Y2ScIn2N5 (Immm)

Y2ScIn2N5 was built from Sc3In2N5 (Immm; itself made from ScN by substitution) by replacing 66.7% of the Sc by Y in an ordered pattern.

How was it computed?
Quantum ESPRESSO relaxed the cell in PBE, with GBRV 1.5 ultrasoft PBE pseudopotentials, cutoffs of 50 Ry for the orbitals and 400 Ry for the density, and Gaussian smearing of 0.02 eV. That geometry also served for mBJ (VASP).

Computing times, on virtual CPUs of a shared server
Method | k-points | One run
PBE (Quantum ESPRESSO) | 7×7×7 | 3 min on 8 CPUs
mBJ (VASP) | 7×7×7 | not given
One run is the wall time to compute the 10-atom cell from scratch, at fixed geometry with those k-points, plus any analysis of its bands, orbitals and charges, which differs between methods.

What does the calculation predict?
Property | PBE | mBJ
Band gap (eV) | 1.27 | 2.13
Formation energy (eV/atom) | −0.931 | n/a
Volume per atom (Å³) | 13.40 | n/a

In PBE the gap is indirect; the valence edge is mainly N p; the conduction edge is mainly Sc d and Y d.

What is known of its stability?
At 0 K, the machine-learned potential MACE-MPA-0 finds it unstable, with imaginary vibration at the zone centre (down to 80i cm⁻¹). Its PBE energy of mixing from Sc3In2N5 and Y3In2N5 in the Immm structure is +15 meV/atom.

Where are the atoms?
The crystal is orthorhombic (Immm). Its primitive cell in JSON:
{"lattice_angstrom": [[-3.3736, 0.0, 0.0], [0.0, 4.7812, 0.0], [1.6868, -2.3906, -8.3053]], "species": ["N", "N", "N", "N", "N", "Y", "Y", "Sc", "In", "In"], "fractional": [[0.0932, 0.5932, 0.1863], [0.5, 0.0, 0.0], [0.9068, 0.4068, 0.8137], [0.2946, 0.7946, 0.5893], [0.7054, 0.2054, 0.4107], [0.1022, 0.1022, 0.2044], [0.8978, 0.8978, 0.7956], [0.5, 0.5, 0.0], [0.3014, 0.3014, 0.6029], [0.6986, 0.6986, 0.3971]]}